Relaxed structures: Sn3Pt2S8Se2

A uniaxial stress strained Sn3Pt2S8Se2 along [11-20]. Positive strain is tensile. Indices refer to the conventional cell of the ordered crystal (P3m1). The atoms and the rest of the lattice relaxed, so that the only stress is the imposed one.

Sn3Pt2S8Se2 (P3m1), relaxed in optPBE-vdW (VASP):
{"group": "P3m1", "cell": {"a": 3.705, "c": 29.092}, "sites": [["Pt", "1a", 0, 0, 0.011], ["Pt", "1a", 0, 0, 0.3968], ["S", "1b", "1/3", "2/3", 0.0525], ["S", "1b", "1/3", "2/3", 0.2555], ["S", "1b", "1/3", "2/3", 0.4375], ["S", "1b", "1/3", "2/3", 0.6408], ["S", "1c", "2/3", "1/3", 0.1528], ["S", "1c", "2/3", "1/3", 0.356], ["S", "1c", "2/3", "1/3", 0.538], ["S", "1c", "2/3", "1/3", 0.7468], ["Se", "1b", "1/3", "2/3", 0.8556], ["Se", "1c", "2/3", "1/3", 0.9648], ["Sn", "1a", 0, 0, 0.2041], ["Sn", "1a", 0, 0, 0.5894], ["Sn", "1a", 0, 0, 0.7984]]}

Sn3Pt2S8Se2 (P3m1), relaxed in optB86b-vdW (VASP):
{"group": "P3m1", "cell": {"a": 3.67, "c": 27.938}, "sites": [["Pt", "1a", 0, 0, 0.0118], ["Pt", "1a", 0, 0, 0.3964], ["S", "1b", "1/3", "2/3", 0.0547], ["S", "1b", "1/3", "2/3", 0.2577], ["S", "1b", "1/3", "2/3", 0.4385], ["S", "1b", "1/3", "2/3", 0.6415], ["S", "1c", "2/3", "1/3", 0.151], ["S", "1c", "2/3", "1/3", 0.3543], ["S", "1c", "2/3", "1/3", 0.5349], ["S", "1c", "2/3", "1/3", 0.7455], ["Se", "1b", "1/3", "2/3", 0.8583], ["Se", "1c", "2/3", "1/3", 0.9641], ["Sn", "1a", 0, 0, 0.2043], ["Sn", "1a", 0, 0, 0.5881], ["Sn", "1a", 0, 0, 0.799]]}

Sn3Pt2S8Se2 (P3m1), relaxed in r2SCAN+rVV10+SOC (our DFT code):
{"group": "P3m1", "cell": {"a": 3.643, "c": 28.632}, "sites": [["Pt", "1a", 0, 0, 0.0109], ["Pt", "1a", 0, 0, 0.3967], ["S", "1b", "1/3", "2/3", 0.0529], ["S", "1b", "1/3", "2/3", 0.2555], ["S", "1b", "1/3", "2/3", 0.4379], ["S", "1b", "1/3", "2/3", 0.6408], ["S", "1c", "2/3", "1/3", 0.1528], ["S", "1c", "2/3", "1/3", 0.3555], ["S", "1c", "2/3", "1/3", 0.5381], ["S", "1c", "2/3", "1/3", 0.7469], ["Se", "1b", "1/3", "2/3", 0.8555], ["Se", "1c", "2/3", "1/3", 0.9645], ["Sn", "1a", 0, 0, 0.2041], ["Sn", "1a", 0, 0, 0.5894], ["Sn", "1a", 0, 0, 0.7984]]}

Sn3Pt2S8Se2 (P3m1), relaxed in LDA (SIESTA) (doubtful: it relaxed to a cell whose proportions differ from the given one's by over 8%):
{"group": "P3m1", "cell": {"a": 3.658, "c": 26.067}, "sites": [["Pt", "1a", 0, 0, 0.0174], ["Pt", "1a", 0, 0, 0.3954], ["S", "1b", "1/3", "2/3", 0.0618], ["S", "1b", "1/3", "2/3", 0.2626], ["S", "1b", "1/3", "2/3", 0.4397], ["S", "1b", "1/3", "2/3", 0.6412], ["S", "1c", "2/3", "1/3", 0.1486], ["S", "1c", "2/3", "1/3", 0.351], ["S", "1c", "2/3", "1/3", 0.5272], ["S", "1c", "2/3", "1/3", 0.7407], ["Se", "1b", "1/3", "2/3", 0.8613], ["Se", "1c", "2/3", "1/3", 0.9656], ["Sn", "1a", 0, 0, 0.2055], ["Sn", "1a", 0, 0, 0.5842], ["Sn", "1a", 0, 0, 0.7978]]}

Sn3Pt2S8Se2 (P3m1), -0.5% uniaxial strain along [11-20], relaxed in r2SCAN+D3(BJ) (our DFT code):
{"group": "Cm", "cell": {"a": 6.319, "b": 3.625, "c": 28.559, "beta": 90.13}, "sites": [["Pt", "2a", 0.0002, 0, 0.6033], ["Pt", "2a", 0.0004, 0, 0.989], ["S", "2a", 0.1665, 0.5, 0.3591], ["S", "2a", 0.1666, 0.5, 0.7444], ["S", "2a", 0.167, 0.5, 0.562], ["S", "2a", 0.1672, 0.5, 0.947], ["S", "2a", 0.3326, 0, 0.2532], ["S", "2a", 0.3335, 0, 0.6446], ["S", "2a", 0.3339, 0, 0.4621], ["S", "2a", 0.3339, 0, 0.8473], ["Se", "2a", 0.1655, 0.5, 0.1444], ["Se", "2a", 0.3335, 0, 0.0356], ["Sn", "2a", 0.0002, 0, 0.4107], ["Sn", "2a", 0.0002, 0, 0.7959], ["Sn", "2a", 0.499, 0.5, 0.2016]]}

Sn3Pt2S8Se2 (P3m1), -0.5% uniaxial strain along [11-20], relaxed in rVV10 (our DFT code):
{"group": "Cm", "cell": {"a": 6.465, "b": 3.71, "c": 27.928, "beta": 90.1}, "sites": [["Pt", "2a", 0.0008, 0, 0.9883], ["Pt", "2a", 0.4996, 0.5, 0.6035], ["S", "2a", 0.1658, 0.5, 0.3578], ["S", "2a", 0.1664, 0.5, 0.5608], ["S", "2a", 0.167, 0.5, 0.742], ["S", "2a", 0.1676, 0.5, 0.9448], ["S", "2a", 0.3329, 0, 0.6462], ["S", "2a", 0.333, 0, 0.2553], ["S", "2a", 0.333, 0, 0.465], ["S", "2a", 0.3343, 0, 0.8493], ["Se", "2a", 0.1662, 0.5, 0.1416], ["Se", "2a", 0.3338, 0, 0.0366], ["Sn", "2a", 0.0007, 0, 0.7957], ["Sn", "2a", 0.4994, 0.5, 0.4115], ["Sn", "2a", 0.4995, 0.5, 0.2016]]}

Sn3Pt2S8Se2 (P3m1), -0.5% uniaxial strain along [11-20], relaxed in optPBE-vdW (VASP):
{"group": "Cm", "cell": {"a": 6.424, "b": 3.686, "c": 29.163, "beta": 90.12}, "sites": [["Pt", "2a", 0.0003, 0, 0.9891], ["Pt", "2a", 0.0003, 0, 0.6032], ["S", "2a", 0.1665, 0.5, 0.3593], ["S", "2a", 0.1665, 0.5, 0.7445], ["S", "2a", 0.167, 0.5, 0.9475], ["S", "2a", 0.1671, 0.5, 0.5624], ["S", "2a", 0.3326, 0, 0.2532], ["S", "2a", 0.3336, 0, 0.644], ["S", "2a", 0.3339, 0, 0.4619], ["S", "2a", 0.3339, 0, 0.8471], ["Se", "2a", 0.1655, 0.5, 0.1445], ["Se", "2a", 0.3333, 0, 0.0353], ["Sn", "2a", 0.0002, 0, 0.4106], ["Sn", "2a", 0.0003, 0, 0.7958], ["Sn", "2a", 0.4989, 0.5, 0.2017]]}

Sn3Pt2S8Se2 (P3m1), -0.5% uniaxial strain along [11-20], relaxed in r2SCAN+rVV10+SOC (our DFT code):
{"group": "Cm", "cell": {"a": 6.318, "b": 3.625, "c": 28.698, "beta": 90.12}, "sites": [["Pt", "2a", 0.0003, 0, 0.9892], ["Pt", "2a", 0.0003, 0, 0.6032], ["S", "2a", 0.1665, 0.5, 0.3591], ["S", "2a", 0.1665, 0.5, 0.7445], ["S", "2a", 0.167, 0.5, 0.9472], ["S", "2a", 0.1671, 0.5, 0.562], ["S", "2a", 0.3327, 0, 0.2531], ["S", "2a", 0.3335, 0, 0.6444], ["S", "2a", 0.3339, 0, 0.8472], ["S", "2a", 0.3339, 0, 0.4618], ["Se", "2a", 0.1656, 0.5, 0.1447], ["Se", "2a", 0.3333, 0, 0.0356], ["Sn", "2a", 0.0002, 0, 0.4105], ["Sn", "2a", 0.0002, 0, 0.7959], ["Sn", "2a", 0.499, 0.5, 0.2017]]}

Sn3Pt2S8Se2 (P3m1), -0.5% uniaxial strain along [11-20], relaxed in HSE06+D3(BJ) (our DFT code):
{"group": "Cm", "cell": {"a": 6.261, "b": 3.593, "c": 27.287, "beta": 90.14}, "sites": [["Pt", "2a", 0, 0, 0.6036], ["Pt", "2a", 0.0004, 0, 0.9892], ["S", "2a", 0.1663, 0.5, 0.3575], ["S", "2a", 0.1665, 0.5, 0.7428], ["S", "2a", 0.1668, 0.5, 0.561], ["S", "2a", 0.1672, 0.5, 0.9457], ["S", "2a", 0.3329, 0, 0.254], ["S", "2a", 0.3333, 0, 0.6463], ["S", "2a", 0.3337, 0, 0.4644], ["S", "2a", 0.3339, 0, 0.8496], ["Se", "2a", 0.1659, 0.5, 0.1409], ["Se", "2a", 0.3335, 0, 0.0374], ["Sn", "2a", 0.0001, 0, 0.4111], ["Sn", "2a", 0.0002, 0, 0.7962], ["Sn", "2a", 0.4993, 0.5, 0.2004]]}

Sn3Pt2S8Se2 (P3m1), -1% uniaxial strain along [11-20], relaxed in r2SCAN+D3(BJ) (our DFT code):
{"group": "Cm", "cell": {"a": 6.326, "b": 3.607, "c": 28.618, "beta": 90.24}, "sites": [["Pt", "2a", 0.0013, 0, 0.6031], ["Pt", "2a", 0.5, 0.5, 0.9892], ["S", "2a", 0.1656, 0.5, 0.3591], ["S", "2a", 0.1669, 0.5, 0.9471], ["S", "2a", 0.1673, 0.5, 0.7443], ["S", "2a", 0.1682, 0.5, 0.5617], ["S", "2a", 0.3317, 0, 0.2534], ["S", "2a", 0.3337, 0, 0.462], ["S", "2a", 0.3343, 0, 0.6444], ["S", "2a", 0.3351, 0, 0.8472], ["Se", "2a", 0.1644, 0.5, 0.1446], ["Se", "2a", 0.3327, 0, 0.0358], ["Sn", "2a", 0.0012, 0, 0.7958], ["Sn", "2a", 0.4979, 0.5, 0.2018], ["Sn", "2a", 0.4997, 0.5, 0.4106]]}

Sn3Pt2S8Se2 (P3m1), -1% uniaxial strain along [11-20], relaxed in rVV10 (our DFT code):
{"group": "Cm", "cell": {"a": 6.472, "b": 3.691, "c": 28.003, "beta": 90.23}, "sites": [["Pt", "2a", 0.0002, 0, 0.6034], ["Pt", "2a", 0.0006, 0, 0.9884], ["S", "2a", 0.1661, 0.5, 0.7421], ["S", "2a", 0.1664, 0.5, 0.3577], ["S", "2a", 0.167, 0.5, 0.5607], ["S", "2a", 0.1674, 0.5, 0.9449], ["S", "2a", 0.3326, 0, 0.2554], ["S", "2a", 0.3333, 0, 0.6461], ["S", "2a", 0.3341, 0, 0.8493], ["S", "2a", 0.3345, 0, 0.4648], ["Se", "2a", 0.1652, 0.5, 0.1418], ["Se", "2a", 0.3334, 0, 0.0367], ["Sn", "2a", 0.0001, 0, 0.7957], ["Sn", "2a", 0.0005, 0, 0.4114], ["Sn", "2a", 0.4987, 0.5, 0.2017]]}

Sn3Pt2S8Se2 (P3m1), -1% uniaxial strain along [11-20], relaxed in optPBE-vdW (VASP):
{"group": "Cm", "cell": {"a": 6.431, "b": 3.667, "c": 29.226, "beta": 90.23}, "sites": [["Pt", "2a", 0.0001, 0, 0.9892], ["Pt", "2a", 0.0012, 0, 0.6031], ["S", "2a", 0.1656, 0.5, 0.3592], ["S", "2a", 0.167, 0.5, 0.9476], ["S", "2a", 0.1672, 0.5, 0.7444], ["S", "2a", 0.1681, 0.5, 0.5622], ["S", "2a", 0.3316, 0, 0.2533], ["S", "2a", 0.3338, 0, 0.4618], ["S", "2a", 0.3343, 0, 0.6439], ["S", "2a", 0.3352, 0, 0.847], ["Se", "2a", 0.1642, 0.5, 0.1447], ["Se", "2a", 0.3328, 0, 0.0354], ["Sn", "2a", 0.0013, 0, 0.7958], ["Sn", "2a", 0.4977, 0.5, 0.2018], ["Sn", "2a", 0.4997, 0.5, 0.4105]]}

Sn3Pt2S8Se2 (P3m1), -1% uniaxial strain along [11-20], relaxed in r2SCAN+rVV10+SOC (our DFT code):
{"group": "Cm", "cell": {"a": 6.325, "b": 3.607, "c": 28.762, "beta": 90.24}, "sites": [["Pt", "2a", 0.0001, 0, 0.9893], ["Pt", "2a", 0.001, 0, 0.6031], ["S", "2a", 0.166, 0.5, 0.359], ["S", "2a", 0.167, 0.5, 0.7445], ["S", "2a", 0.1671, 0.5, 0.9473], ["S", "2a", 0.1679, 0.5, 0.5618], ["S", "2a", 0.3318, 0, 0.2532], ["S", "2a", 0.334, 0, 0.4616], ["S", "2a", 0.3341, 0, 0.6444], ["S", "2a", 0.3349, 0, 0.8471], ["Se", "2a", 0.1644, 0.5, 0.1448], ["Se", "2a", 0.3329, 0, 0.0357], ["Sn", "2a", 0, 0, 0.4104], ["Sn", "2a", 0.0009, 0, 0.7959], ["Sn", "2a", 0.4979, 0.5, 0.2018]]}

Sn3Pt2S8Se2 (P3m1), -1% uniaxial strain along [11-20], relaxed in HSE06+D3(BJ) (our DFT code):
{"group": "Cm", "cell": {"a": 6.268, "b": 3.575, "c": 27.351, "beta": 90.27}, "sites": [["Pt", "2a", 0.0002, 0, 0.9893], ["Pt", "2a", 0.0003, 0, 0.6036], ["S", "2a", 0.1662, 0.5, 0.7428], ["S", "2a", 0.1665, 0.5, 0.3574], ["S", "2a", 0.1671, 0.5, 0.9458], ["S", "2a", 0.1673, 0.5, 0.5609], ["S", "2a", 0.3327, 0, 0.254], ["S", "2a", 0.3334, 0, 0.6463], ["S", "2a", 0.334, 0, 0.8495], ["S", "2a", 0.3345, 0, 0.4642], ["Se", "2a", 0.1653, 0.5, 0.141], ["Se", "2a", 0.333, 0, 0.0375], ["Sn", "2a", 0.0001, 0, 0.7962], ["Sn", "2a", 0.0005, 0, 0.4109], ["Sn", "2a", 0.4989, 0.5, 0.2004]]}

Sn3Pt2S8Se2 (P3m1), -1.5% uniaxial strain along [11-20], relaxed in r2SCAN+D3(BJ) (our DFT code):
{"group": "Cm", "cell": {"a": 6.333, "b": 3.589, "c": 28.685, "beta": 90.37}, "sites": [["Pt", "2a", 0.0007, 0, 0.9892], ["Pt", "2a", 0.0009, 0, 0.6031], ["S", "2a", 0.166, 0.5, 0.359], ["S", "2a", "1/6", 0.5, 0.7444], ["S", "2a", 0.1678, 0.5, 0.9471], ["S", "2a", 0.1679, 0.5, 0.5617], ["S", "2a", 0.3312, 0, 0.2533], ["S", "2a", 0.3338, 0, 0.6445], ["S", "2a", 0.3347, 0, 0.4618], ["S", "2a", 0.3353, 0, 0.8472], ["Se", "2a", 0.1633, 0.5, 0.1447], ["Se", "2a", 0.3332, 0, 0.0358], ["Sn", "2a", 0.0004, 0, 0.4105], ["Sn", "2a", 0.001, 0, 0.7958], ["Sn", "2a", 0.497, 0.5, 0.2018]]}

Sn3Pt2S8Se2 (P3m1), -1.5% uniaxial strain along [11-20], relaxed in rVV10 (our DFT code):
{"group": "Cm", "cell": {"a": 6.479, "b": 3.673, "c": 28.075, "beta": 90.35}, "sites": [["Pt", "2a", 0.0004, 0, 0.6034], ["Pt", "2a", 0.0005, 0, 0.9884], ["S", "2a", 0.1658, 0.5, 0.7422], ["S", "2a", 0.1663, 0.5, 0.3577], ["S", "2a", 0.1674, 0.5, 0.5607], ["S", "2a", 0.1675, 0.5, 0.9449], ["S", "2a", 0.3324, 0, 0.2554], ["S", "2a", 0.3335, 0, 0.6461], ["S", "2a", 0.3344, 0, 0.8492], ["S", "2a", 0.3351, 0, 0.4647], ["Se", "2a", 0.1647, 0.5, 0.1419], ["Se", "2a", 0.3331, 0, 0.0368], ["Sn", "2a", 0.0001, 0, 0.7958], ["Sn", "2a", 0.0008, 0, 0.4113], ["Sn", "2a", 0.4982, 0.5, 0.2017]]}

Sn3Pt2S8Se2 (P3m1), -1.5% uniaxial strain along [11-20], relaxed in optPBE-vdW (VASP):
{"group": "Cm", "cell": {"a": 6.439, "b": 3.649, "c": 29.296, "beta": 90.36}, "sites": [["Pt", "2a", 0.0008, 0, 0.9892], ["Pt", "2a", 0.0009, 0, 0.6031], ["S", "2a", 0.1658, 0.5, 0.3592], ["S", "2a", 0.1668, 0.5, 0.7445], ["S", "2a", 0.1678, 0.5, 0.9476], ["S", "2a", 0.1679, 0.5, 0.5622], ["S", "2a", 0.331, 0, 0.2533], ["S", "2a", 0.334, 0, 0.644], ["S", "2a", 0.3347, 0, 0.4616], ["S", "2a", 0.3355, 0, 0.847], ["Se", "2a", 0.1632, 0.5, 0.1448], ["Se", "2a", 0.3333, 0, 0.0355], ["Sn", "2a", 0.0003, 0, 0.4105], ["Sn", "2a", 0.0012, 0, 0.7958], ["Sn", "2a", 0.4968, 0.5, 0.2019]]}

Sn3Pt2S8Se2 (P3m1), -1.5% uniaxial strain along [11-20], relaxed in optB86b-vdW (VASP):
{"group": "Cm", "cell": {"a": 6.379, "b": 3.615, "c": 28.165, "beta": 90.41}, "sites": [["Pt", "2a", 0.0003, 0, 0.9884], ["Pt", "2a", 0.0005, 0, 0.6035], ["S", "2a", 0.1659, 0.5, 0.7426], ["S", "2a", 0.1664, 0.5, 0.3583], ["S", "2a", 0.1673, 0.5, 0.9455], ["S", "2a", 0.1675, 0.5, 0.5614], ["S", "2a", 0.3324, 0, 0.2545], ["S", "2a", 0.3335, 0, 0.6457], ["S", "2a", 0.3344, 0, 0.849], ["S", "2a", 0.335, 0, 0.4645], ["Se", "2a", 0.1647, 0.5, 0.1421], ["Se", "2a", 0.3329, 0, 0.0362], ["Sn", "2a", 0.0002, 0, 0.7959], ["Sn", "2a", 0.0007, 0, 0.4114], ["Sn", "2a", 0.4984, 0.5, 0.2012]]}

Sn3Pt2S8Se2 (P3m1), -1.5% uniaxial strain along [11-20], relaxed in r2SCAN+rVV10+SOC (our DFT code):
{"group": "Cm", "cell": {"a": 6.333, "b": 3.589, "c": 28.829, "beta": 90.37}, "sites": [["Pt", "2a", 0.0006, 0, 0.9893], ["Pt", "2a", 0.0008, 0, 0.6031], ["S", "2a", 0.166, 0.5, 0.359], ["S", "2a", 0.1666, 0.5, 0.7446], ["S", "2a", 0.1677, 0.5, 0.9473], ["S", "2a", 0.1679, 0.5, 0.5618], ["S", "2a", 0.3314, 0, 0.2532], ["S", "2a", 0.3338, 0, 0.6444], ["S", "2a", 0.3348, 0, 0.4615], ["S", "2a", 0.3352, 0, 0.8471], ["Se", "2a", 0.1635, 0.5, 0.1449], ["Se", "2a", 0.3331, 0, 0.0358], ["Sn", "2a", 0.0004, 0, 0.4103], ["Sn", "2a", 0.0009, 0, 0.7959], ["Sn", "2a", 0.4972, 0.5, 0.2018]]}

Sn3Pt2S8Se2 (P3m1), -1.5% uniaxial strain along [11-20], relaxed in HSE06+D3(BJ) (our DFT code):
{"group": "Cm", "cell": {"a": 6.276, "b": 3.557, "c": 27.415, "beta": 90.4}, "sites": [["Pt", "2a", 0.0002, 0, 0.9893], ["Pt", "2a", 0.0005, 0, 0.6036], ["S", "2a", 0.1659, 0.5, 0.7428], ["S", "2a", 0.1665, 0.5, 0.3574], ["S", "2a", 0.1673, 0.5, 0.9458], ["S", "2a", 0.1676, 0.5, 0.5608], ["S", "2a", 0.3323, 0, 0.254], ["S", "2a", 0.3334, 0, 0.6463], ["S", "2a", 0.3344, 0, 0.8495], ["S", "2a", 0.3351, 0, 0.4641], ["Se", "2a", 0.1646, 0.5, 0.1411], ["Se", "2a", 0.3327, 0, 0.0376], ["Sn", "2a", 0.0002, 0, 0.7963], ["Sn", "2a", 0.0009, 0, 0.4108], ["Sn", "2a", 0.4983, 0.5, 0.2005]]}

Sn3Pt2S8Se2 (P3m1), -1.5% uniaxial strain along [11-20], relaxed in LDA (SIESTA) (doubtful: it relaxed to a cell whose proportions differ from the given one's by over 8%):
{"group": "Cm", "cell": {"a": 6.356, "b": 3.603, "c": 26.333, "beta": 90.45}, "sites": [["Pt", "2a", 0.0003, 0, 0.983], ["Pt", "2a", 0.0007, 0, 0.6046], ["S", "2a", 0.1665, 0.5, 0.7379], ["S", "2a", 0.1667, 0.5, 0.3585], ["S", "2a", 0.1672, 0.5, 0.9386], ["S", "2a", 0.1675, 0.5, 0.5603], ["S", "2a", 0.3318, 0, 0.259], ["S", "2a", 0.3339, 0, 0.6489], ["S", "2a", 0.3344, 0, 0.8514], ["S", "2a", 0.3348, 0, 0.4719], ["Se", "2a", 0.1641, 0.5, 0.139], ["Se", "2a", 0.3331, 0, 0.0348], ["Sn", "2a", 0.0005, 0, 0.7947], ["Sn", "2a", 0.0008, 0, 0.4152], ["Sn", "2a", 0.4978, 0.5, 0.2022]]}

Sn3Pt2S8Se2 (P3m1), -1.5% uniaxial strain along [11-20], other dimensions held, relaxed in r2SCAN+D3(BJ) (our DFT code):
{"group": "Cm", "cell": {"a": 6.311, "b": 3.589, "c": 28.498, "beta": 90.0}, "sites": [["Pt", "2a", 0.0009, 0, 0.6032], ["Pt", "2a", 0.4993, 0.5, 0.989], ["S", "2a", 0.167, 0.5, 0.744], ["S", "2a", 0.1673, 0.5, 0.9466], ["S", "2a", 0.1684, 0.5, 0.3586], ["S", "2a", 0.1688, 0.5, 0.5615], ["S", "2a", 0.331, 0, 0.2538], ["S", "2a", 0.3329, 0, 0.6449], ["S", "2a", 0.3332, 0, 0.8476], ["S", "2a", 0.3347, 0, 0.4622], ["Se", "2a", 0.1655, 0.5, 0.1444], ["Se", "2a", 0.3309, 0, 0.0361], ["Sn", "2a", 0.0001, 0, 0.7958], ["Sn", "2a", 0.0016, 0, 0.4105], ["Sn", "2a", 0.4981, 0.5, 0.2018]]}

Sn3Pt2S8Se2 (P3m1), -1.5% uniaxial strain along [11-20], other dimensions held, relaxed in rVV10 (our DFT code):
{"group": "Cm", "cell": {"a": 6.458, "b": 3.673, "c": 27.853, "beta": 90.0}, "sites": [["Pt", "2a", 0.0009, 0, 0.6033], ["Pt", "2a", 0.4996, 0.5, 0.9884], ["S", "2a", 0.1668, 0.5, 0.7417], ["S", "2a", 0.1675, 0.5, 0.9445], ["S", "2a", 0.168, 0.5, 0.3573], ["S", "2a", 0.1686, 0.5, 0.5602], ["S", "2a", 0.3312, 0, 0.2559], ["S", "2a", 0.3331, 0, 0.6464], ["S", "2a", 0.3333, 0, 0.8496], ["S", "2a", 0.3347, 0, 0.4651], ["Se", "2a", 0.1655, 0.5, 0.1415], ["Se", "2a", 0.3313, 0, 0.0372], ["Sn", "2a", 0.0001, 0, 0.7957], ["Sn", "2a", 0.0014, 0, 0.4113], ["Sn", "2a", 0.4981, 0.5, 0.2018]]}

Sn3Pt2S8Se2 (P3m1), -1.5% uniaxial strain along [11-20], other dimensions held, relaxed in optPBE-vdW (VASP):
{"group": "Cm", "cell": {"a": 6.416, "b": 3.649, "c": 29.1, "beta": 90.0}, "sites": [["Pt", "2a", 0.0009, 0, 0.6031], ["Pt", "2a", 0.4994, 0.5, 0.9891], ["S", "2a", 0.167, 0.5, 0.7442], ["S", "2a", 0.1673, 0.5, 0.9472], ["S", "2a", 0.1684, 0.5, 0.3587], ["S", "2a", 0.1687, 0.5, 0.5619], ["S", "2a", 0.3309, 0, 0.2537], ["S", "2a", 0.333, 0, 0.6443], ["S", "2a", 0.3333, 0, 0.8475], ["S", "2a", 0.3349, 0, 0.462], ["Se", "2a", 0.1654, 0.5, 0.1444], ["Se", "2a", 0.331, 0, 0.0358], ["Sn", "2a", 0.0002, 0, 0.7959], ["Sn", "2a", 0.0017, 0, 0.4104], ["Sn", "2a", 0.4979, 0.5, 0.2019]]}

Sn3Pt2S8Se2 (P3m1), -1.5% uniaxial strain along [11-20], other dimensions held, relaxed in r2SCAN+rVV10+SOC (our DFT code):
{"group": "Cm", "cell": {"a": 6.311, "b": 3.589, "c": 28.627, "beta": 90.0}, "sites": [["Pt", "2a", 0.0009, 0, 0.6031], ["Pt", "2a", 0.4993, 0.5, 0.9893], ["S", "2a", 0.167, 0.5, 0.7441], ["S", "2a", 0.1673, 0.5, 0.9469], ["S", "2a", 0.1684, 0.5, 0.3586], ["S", "2a", 0.1688, 0.5, 0.5614], ["S", "2a", 0.3311, 0, 0.2537], ["S", "2a", 0.333, 0, 0.6448], ["S", "2a", 0.3332, 0, 0.8475], ["S", "2a", 0.3347, 0, 0.4619], ["Se", "2a", 0.1656, 0.5, 0.1446], ["Se", "2a", 0.3309, 0, 0.0362], ["Sn", "2a", 0.0001, 0, 0.7959], ["Sn", "2a", 0.0016, 0, 0.4103], ["Sn", "2a", 0.4981, 0.5, 0.2019]]}

Sn3Pt2S8Se2 (P3m1), -1.5% uniaxial strain along [11-20], other dimensions held, relaxed in HSE06+D3(BJ) (our DFT code):
{"group": "Cm", "cell": {"a": 6.254, "b": 3.557, "c": 27.221, "beta": 90.0}, "sites": [["Pt", "2a", 0.0008, 0, 0.6035], ["Pt", "2a", 0.4995, 0.5, 0.9893], ["S", "2a", 0.1669, 0.5, 0.7425], ["S", "2a", 0.1676, 0.5, 0.9454], ["S", "2a", 0.1685, 0.5, 0.357], ["S", "2a", 0.1689, 0.5, 0.5604], ["S", "2a", 0.331, 0, 0.2545], ["S", "2a", 0.3328, 0, 0.6467], ["S", "2a", 0.3331, 0, 0.8499], ["S", "2a", 0.3347, 0, 0.4645], ["Se", "2a", 0.1655, 0.5, 0.1407], ["Se", "2a", 0.331, 0, 0.0379], ["Sn", "2a", 0, 0, 0.7963], ["Sn", "2a", 0.0017, 0, 0.4108], ["Sn", "2a", 0.498, 0.5, 0.2006]]}
